Crystal record: Li3BrI2 (Imm2)

The starting structure is a calculated one from the Alexandria database (agm003424445).

Method
Structure relaxed by HSE06 in our DFT code. Relaxed separately: r2SCAN (our DFT code) and the machine-learned potential PET-MAD-S 1.6.

Computing times, on virtual CPUs of a shared AMD EPYC server
Method | k-points | One run
HSE06 (our DFT code) | 6×6×6 | 50 s on 4 CPUs
HSE06 (VASP) | 4×4×4 | not given
r2SCAN (our DFT code) | 6×6×6 | 51 s on 1 CPU
r2SCAN+rVV10 (our DFT code) | 6×6×6 | 34 s on 1 CPU
MGGAC (VASP) | 6×6×6 | not given
HSE12s (our DFT code) | 3×3×3 | 42 s on 1 CPU
PET-MAD-S 1.6 | n/a | under 1 s on 1 CPU
One run is the wall time to compute the 6-atom cell from scratch, at fixed geometry with those k-points, plus any analysis of its bands, orbitals and charges, which differs between methods. Semilocal runs correct the energies, forces and stresses of HSE06 (VASP) for a coarse k-mesh, and a single run's time leaves them out.

Spin-orbit coupling is left out of the properties listed below, though the crystal holds I. The formation energy's elemental references include the Br2 molecule and the I2 molecule.

Structure
The crystal is orthorhombic (Imm2). Its primitive cell in JSON:
{"lattice_angstrom": [[4.4061, 0.0, 0.0], [0.0, 0.0, 6.1952], [2.203, -6.6156, 3.0976]], "species": ["Li", "Li", "Li", "Br", "I", "I"], "fractional": [[0.0, 0.0014, 0.0], [0.3435, 0.2999, 0.313], [0.6565, 0.6129, 0.687], [0.5, 0.2196, 0.0], [0.1644, 0.8876, 0.6711], [0.8356, 0.5588, 0.3289]]}

Stability
At 0 K, PBEsol in our DFT code finds no imaginary vibration at the zone centre.

Properties
Property | Method and value
Band gap (eV) | HSE06 gives 5.26, r2SCAN gives 4.88
Formation energy (eV/atom) | HSE06 gives −1.525, r2SCAN gives −1.611, PET-MAD-S 1.6 gives −1.621
Volume per atom (Å³) | HSE06 gives 30.10, r2SCAN gives 30.12, PET-MAD-S 1.6 gives 29.83
Bulk modulus (GPa) | PET-MAD-S 1.6 gives 17
Harmonic-mean electron mass (m_e) | r2SCAN gives 0.376
Shear modulus (GPa) | PET-MAD-S 1.6 gives 6

In HSE06 the gap is nearly direct; the valence edge is mainly I p; the conduction edge is mainly I s and Br s. MGGAC in the program VASP disagrees on the harmonic-mean electron mass, giving 0.495 m_e.